Crystal record: MgAl2SnO6 (R3)

The starting structure is a calculated one from the Alexandria database (agm004949059).

VASP relaxed the cell in HSE06, with PBE PAW potentials (O, Mg, Al, Sn_d), a 520 eV cutoff, Gaussian smearing of 0.02 eV, 25% exact exchange screened at 0.2 1/Å, and energies, forces and stresses corrected to twice the k-points along each axis by r2SCAN's change. That geometry also served for LAK (VASP). A copy was also relaxed with r2SCAN (VASP) and the machine-learned potential SevenNet-l3i5.

Computing times, on virtual CPUs of a shared Intel Xeon server
Method | k-points | One run
HSE06 (VASP) | 3×3×3 | 5 min on 4 CPUs
r2SCAN (VASP) | 7×7×7 | 4 min on 1 CPU
LAK (VASP) | 7×7×7 | 6.9 min on 1 CPU
SCAN+rVV10 (VASP) | 7×7×7 | 5.3 min on 1 CPU
r2SCANh (VASP) | 3×3×3 | 2.8 min on 6 CPUs
HSE06+BSE (VASP) | 6×6×6 | 18 min on 16 CPUs
SevenNet-l3i5 | n/a | 1 s on 1 CPU
One run is the wall time to compute the 10-atom cell from scratch, at fixed geometry with those k-points, plus any analysis of its bands, orbitals and charges, which differs between methods. Semilocal runs correct the energies, forces and stresses of HSE06 (VASP) and r2SCANh (VASP) for a coarse k-mesh, and a single run's time leaves them out. The time of a method with +BSE in its name includes its semilocal bands and screening, but not the run whose gap it borrows.

The HSE06 k-mesh is coarse, which can put its gap about 0.05 eV off.

Trigonal, R3 (No. 146, hexagonal axes), with a = 5.004 Å, c = 13.387 Å
O 9b (0.3188, 0.0336, 0.1133), 9b (0.2962, 0.3494, 0.2795)
Mg 3a (0, 0, 0.0007)
Al 3a (0, 0, 0.2134), 3a (0, 0, 0.7101)
Sn 3a (0, 0, 0.5023)

Mg has 6 O at 2.03 to 2.14 Å; Al has 6 O at 1.86 to 2.03 Å; Sn has 6 O at 2.02 to 2.11 Å.

At 0 K, SevenNet-l3i5 finds no imaginary vibration in a supercell of 80 atoms.

Property | HSE06 | r2SCAN | SevenNet-l3i5 | LAK
Band gap (eV) | 5.23 | 4.10 | n/a | 4.57
Formation energy (eV/atom) | −2.647 | −2.824 | −2.507 | n/a
Volume per atom (Å³) | 9.68 | 9.70 | 10.06 | n/a
Bulk modulus (GPa) | n/a | n/a | 180 | n/a
Harmonic-mean electron mass (m_e) | 0.387 | 0.401 | n/a | n/a

In HSE06 the gap is indirect; the conduction edge is mainly Sn s, O s and O p. RPA@r2SCAN in the program VASP has no result, as it didn't converge within the allowed steps. Excitons were added by the Bethe-Salpeter equation (HSE06+BSE, in VASP), on PBEsol bands moved rigidly to the gap of HSE06. The equation's k-mesh and limited bands can put its refractive index 5% off, or 10% near the absorption edge. HSE06's gap is often 1 to 3 eV too narrow in a wide-gap crystal, and about 1 eV in a thin film, which puts the excitons too low by as much, and an index up to 15% too high. In HSE06+BSE, the mean refractive index at 589 nm is 1.93.